Relaxed structures: Sc4Sb3Te

One point defect at a time was put into Sc4Sb3Te: Sb vacancy (site 1 of 2); B interstitial. The perfect cell has 32 atoms. Its lattice was held, and the atoms relaxed.

A neutral Sb vacancy (site 1 of 2) in Sc4Sb3Te (Cmmm), 32-atom cell, relaxed in r2SCAN:
{"group": "Immm", "cell": {"a": 8.325, "b": 11.759, "c": 16.63}, "sites": [["Sb", "2b", 0, 0.5, 0.5], ["Sb", "4j", 0, 0.5, 0.2485], ["Sb", "16o", 0.2486, 0.2514, 0.1243], ["Sc", "4g", 0, 0.2511, 0], ["Sc", "4h", 0, 0.2529, 0.5], ["Sc", "8l", 0, 0.2544, 0.2498], ["Sc", "8m", 0.2425, 0.5, 0.3749], ["Sc", "8m", 0.2462, 0.5, 0.1258], ["Te", "2a", 0, 0, 0], ["Te", "2c", 0, 0, 0.5], ["Te", "4i", 0, 0, 0.2514]]}

A neutral Sb vacancy (site 1 of 2) in Sc4Sb3Te (Cmmm), 32-atom cell, relaxed in PBEsol:
{"group": "Immm", "cell": {"a": 8.214, "b": 11.601, "c": 16.409}, "sites": [["Sb", "2b", 0, 0.5, 0.5], ["Sb", "4j", 0, 0.5, 0.2488], ["Sb", "16o", 0.249, 0.2511, 0.1244], ["Sc", "4g", 0, 0.2517, 0], ["Sc", "4h", 0, 0.2521, 0.5], ["Sc", "8l", 0, 0.2538, 0.2496], ["Sc", "8m", 0.2444, 0.5, 0.3747], ["Sc", "8m", 0.2452, 0.5, 0.1249], ["Te", "2a", 0, 0, 0], ["Te", "2c", 0, 0, 0.5], ["Te", "4i", 0, 0, 0.2523]]}

A neutral B interstitial in Sc4Sb3Te (Cmmm), 32-atom cell, relaxed in r2SCAN:
33
Lattice="8.3253 0 0 -4.1626 -5.8794 -8.315 -4.1626 5.8794 -8.315" pbc="T T T"
Sb -4.158 -0.08 -14.614
Te 0.029 0.144 -14.614
Sc -2.131 0.043 -12.551
Sb -2.144 -2.902 -12.474
Sc -6.148 0.077 -12.516
Te 0.001 0.013 -10.464
Sc -4.176 2.904 -10.476
Sc -0.001 2.98 -10.482
Sc -0.014 -2.975 -10.438
Sc -4.164 -2.9 -10.432
Sb -4.077 0.01 -10.433
Sc 2.192 0.044 -8.455
Sc -1.985 -5.802 -8.397
Sc 2.031 -5.837 -8.363
Sb -2.069 -2.879 -8.371
Sb 2.099 -2.908 -8.38
Sb 2.019 2.977 -8.439
Sb -2.147 3.012 -8.331
Sc -2.015 0.083 -8.209
Sc 0.011 -3.055 -6.299
Sc 4.203 -2.804 -6.299
Te 0.233 -0.142 -6.299
Sb 4.126 0.143 -6.299
B -2.488 1.836 -6.299
Sc -0.017 2.81 -6.299
Sc 3.909 3.135 -6.299
Sc -2.015 0.083 -4.389
Sb 6.178 3.012 -4.267
Sb -2.069 -2.879 -4.228
Sb 2.099 -2.908 -4.219
Sc 2.192 0.044 -4.143
Sb 4.248 0.01 -2.165
Te 0.001 0.013 -2.135

A neutral B interstitial in Sc4Sb3Te (Cmmm), 32-atom cell, relaxed in PBEsol:
33
Lattice="8.2142 0 0 -4.1071 -5.8007 -8.2047 -4.1071 5.8007 -8.2047" pbc="T T T"
Sb -4.112 -0.108 -14.42
Te 0.045 0.161 -14.42
Sc -2.09 0.058 -12.404
Sb -2.112 -2.853 -12.305
Sc -6.071 0.091 -12.339
Sc -4.128 -2.884 -10.302
Sc -0.011 -2.94 -10.288
Sb -4.004 -0.004 -10.294
Te -0.01 0 -10.336
Sc -4.119 2.861 -10.348
Sc -0.021 2.917 -10.334
Sc 2.144 0.056 -8.371
Sc -1.964 -5.71 -8.297
Sb 2.068 -2.854 -8.255
Sb -2.051 -2.834 -8.268
Sb 1.995 2.948 -8.331
Sc 2.018 -5.743 -8.232
Sb -2.129 2.976 -8.214
Sc -1.967 0.074 -8.111
Sc -0.01 -3.035 -6.216
Sc 4.155 -2.755 -6.216
Te 0.248 -0.162 -6.216
Sb 4.066 0.173 -6.216
B -2.422 1.782 -6.216
Sc -0.01 2.743 -6.216
Sc 3.849 3.125 -6.216
Sc -1.967 0.074 -4.321
Sb 2.068 -2.854 -4.176
Sb -2.051 -2.834 -4.163
Sb 6.085 2.976 -4.217
Sc 2.144 0.056 -4.06
Te -0.01 0 -2.096
Sb 4.21 -0.004 -2.137
